Relaxed structures: TiTaSi2

In TiTaSi2, every Ti atom was replaced by Zr or Hf. Each began in the structure of TiTaSi2, and the atoms and the lattice relaxed within its symmetry.

HfTaSi2 (Pmmm), unstable to distortion according to a learned potential, relaxed in PBE (VASP):
{"group": "Pmmm", "cell": {"a": 3.724, "b": 3.795, "c": 4.719}, "sites": [["Hf", "1d", 0.5, 0, 0.5], ["Si", "1f", 0.5, 0.5, 0], ["Si", "1g", 0, 0.5, 0.5], ["Ta", "1a", 0, 0, 0]]}

ZrTaSi2 (Pmm2), held on the lattice of TiTaSi2, relaxed in PBE (VASP):
{"group": "Pmm2", "cell": {"a": 3.536, "b": 3.797, "c": 4.565}, "sites": [["Si", "1b", 0, 0.5, 0.5539], ["Si", "1d", 0.5, 0.5, 0.0507], ["Ta", "1a", 0, 0, 0.0494], ["Zr", "1c", 0.5, 0, 0.549]]}
